Relaxed structures: AuS

Biaxial strain was applied to AuS in the (100) plane. Positive strain is tensile. The atoms and the rest of the lattice relaxed, so that the only stress is the imposed one.

AuS (C2/m), relaxed in HSE06+D3 (VASP):
{"group": "C2/m", "cell": {"a": 8.411, "b": 3.5, "c": 6.306, "beta": 102.89}, "sites": [["Au", "2a", 0, 0, 0], ["Au", "2d", 0, 0.5, 0.5], ["S", "4i", 0.1327, 0, 0.7195]]}

AuS (C2/m), relaxed in rev-vdW-DF2 (Quantum ESPRESSO):
{"group": "C2/m", "cell": {"a": 8.183, "b": 3.538, "c": 6.232, "beta": 104.64}, "sites": [["Au", "2a", 0, 0, 0], ["Au", "2d", 0, 0.5, 0.5], ["S", "4i", 0.1476, 0, 0.727]]}

AuS (C2/m), relaxed in LDA (SIESTA) (doubtful: it relaxed to a cell whose proportions differ from the given one's by over 8%):
{"group": "C2/m", "cell": {"a": 7.639, "b": 3.494, "c": 5.974, "beta": 107.33}, "sites": [["Au", "2a", 0, 0, 0], ["Au", "2d", 0, 0.5, 0.5], ["S", "4i", 0.173, 0, 0.738]]}

AuS (C2/m), -0.75% biaxial strain in the (100) plane, relaxed in HSE06+D3 (VASP):
{"group": "C2/m", "cell": {"a": 8.484, "b": 3.474, "c": 6.259, "beta": 102.66}, "sites": [["Au", "2a", 0, 0, 0], ["Au", "2d", 0, 0.5, 0.5], ["S", "4i", 0.1342, 0, 0.7197]]}

AuS (C2/m), -0.75% biaxial strain in the (100) plane, relaxed in rev-vdW-DF2 (Quantum ESPRESSO):
{"group": "C2/m", "cell": {"a": 8.272, "b": 3.512, "c": 6.185, "beta": 104.28}, "sites": [["Au", "2a", 0, 0, 0], ["Au", "2d", 0, 0.5, 0.5], ["S", "4i", 0.1485, 0, 0.7267]]}

AuS (C2/m), -0.75% biaxial strain in the (100) plane, relaxed in r2SCAN+D3(BJ) (VASP):
{"group": "C2/m", "cell": {"a": 8.296, "b": 3.474, "c": 6.154, "beta": 103.55}, "sites": [["Au", "2a", 0, 0, 0], ["Au", "2d", 0, 0.5, 0.5], ["S", "4i", 0.1451, 0, 0.7248]]}

AuS (C2/m), -0.75% biaxial strain in the (100) plane, relaxed in LDA (SIESTA) (doubtful: it relaxed to a cell whose proportions differ from the given one's by over 8%):
{"group": "C2/m", "cell": {"a": 7.741, "b": 3.468, "c": 5.929, "beta": 106.75}, "sites": [["Au", "2a", 0, 0, 0], ["Au", "2d", 0, 0.5, 0.5], ["S", "4i", 0.1724, 0, 0.7367]]}

AuS (C2/m), -1.5% biaxial strain in the (100) plane, relaxed in HSE06+D3 (VASP):
{"group": "C2/m", "cell": {"a": 8.56, "b": 3.448, "c": 6.212, "beta": 102.43}, "sites": [["Au", "2a", 0, 0, 0], ["Au", "2d", 0, 0.5, 0.5], ["S", "4i", 0.1357, 0, 0.7198]]}

AuS (C2/m), -1.5% biaxial strain in the (100) plane, relaxed in rev-vdW-DF2 (Quantum ESPRESSO):
{"group": "C2/m", "cell": {"a": 8.36, "b": 3.485, "c": 6.138, "beta": 103.95}, "sites": [["Au", "2a", 0, 0, 0], ["Au", "2d", 0, 0.5, 0.5], ["S", "4i", 0.1494, 0, 0.7265]]}

AuS (C2/m), -1.5% biaxial strain in the (100) plane, relaxed in r2SCAN+D3(BJ) (VASP):
{"group": "C2/m", "cell": {"a": 8.386, "b": 3.448, "c": 6.107, "beta": 103.24}, "sites": [["Au", "2a", 0, 0, 0], ["Au", "2d", 0, 0.5, 0.5], ["S", "4i", 0.146, 0, 0.7246]]}

AuS (C2/m), -1.5% biaxial strain in the (100) plane, relaxed in LDA (SIESTA) (doubtful: it relaxed to a cell whose proportions differ from the given one's by over 8%):
{"group": "C2/m", "cell": {"a": 7.831, "b": 3.442, "c": 5.884, "beta": 106.25}, "sites": [["Au", "2a", 0, 0, 0], ["Au", "2d", 0, 0.5, 0.5], ["S", "4i", 0.1723, 0, 0.7359]]}

AuS (C2/m), -2.25% biaxial strain in the (100) plane, relaxed in HSE06+D3 (VASP):
{"group": "C2/m", "cell": {"a": 8.636, "b": 3.421, "c": 6.165, "beta": 102.21}, "sites": [["Au", "2a", 0, 0, 0], ["Au", "2d", 0, 0.5, 0.5], ["S", "4i", 0.1372, 0, 0.7199]]}

AuS (C2/m), -2.25% biaxial strain in the (100) plane, relaxed in rev-vdW-DF2 (Quantum ESPRESSO):
{"group": "C2/m", "cell": {"a": 8.449, "b": 3.459, "c": 6.092, "beta": 103.62}, "sites": [["Au", "2a", 0, 0, 0], ["Au", "2d", 0, 0.5, 0.5], ["S", "4i", 0.1502, 0, 0.7263]]}

AuS (C2/m), -2.25% biaxial strain in the (100) plane, relaxed in r2SCAN+D3(BJ) (VASP):
{"group": "C2/m", "cell": {"a": 8.473, "b": 3.422, "c": 6.061, "beta": 102.95}, "sites": [["Au", "2a", 0, 0, 0], ["Au", "2d", 0, 0.5, 0.5], ["S", "4i", 0.1469, 0, 0.7244]]}

AuS (C2/m), -2.25% biaxial strain in the (100) plane, relaxed in LDA (SIESTA) (doubtful: it relaxed to a cell whose proportions differ from the given one's by over 8%):
{"group": "C2/m", "cell": {"a": 7.909, "b": 3.416, "c": 5.839, "beta": 105.91}, "sites": [["Au", "2a", 0, 0, 0], ["Au", "2d", 0, 0.5, 0.5], ["S", "4i", 0.1727, 0, 0.7355]]}

AuS (C2/m), -2.25% biaxial strain in the (100) plane, other dimensions held, relaxed in HSE06+D3 (VASP):
{"group": "C2/m", "cell": {"a": 8.399, "b": 3.421, "c": 6.165, "beta": 102.59}, "sites": [["Au", "2a", 0, 0, 0], ["Au", "2d", 0, 0.5, 0.5], ["S", "4i", 0.141, 0, 0.7211]]}

AuS (C2/m), -2.25% biaxial strain in the (100) plane, other dimensions held, relaxed in rev-vdW-DF2 (Quantum ESPRESSO):
{"group": "C2/m", "cell": {"a": 8.172, "b": 3.459, "c": 6.092, "beta": 104.32}, "sites": [["Au", "2a", 0, 0, 0], ["Au", "2d", 0, 0.5, 0.5], ["S", "4i", 0.1557, 0, 0.7286]]}

AuS (C2/m), -2.25% biaxial strain in the (100) plane, other dimensions held, relaxed in r2SCAN+D3(BJ) (VASP):
{"group": "C2/m", "cell": {"a": 8.201, "b": 3.422, "c": 6.061, "beta": 103.55}, "sites": [["Au", "2a", 0, 0, 0], ["Au", "2d", 0, 0.5, 0.5], ["S", "4i", 0.1519, 0, 0.7264]]}

AuS (C2/m), -2.25% biaxial strain in the (100) plane, other dimensions held, relaxed in LDA (SIESTA) (doubtful: it relaxed to a cell whose proportions differ from the given one's by over 8%):
{"group": "C2/m", "cell": {"a": 7.628, "b": 3.416, "c": 5.84, "beta": 107.03}, "sites": [["Au", "2a", 0, 0, 0], ["Au", "2d", 0, 0.5, 0.5], ["S", "4i", 0.1806, 0, 0.7396]]}
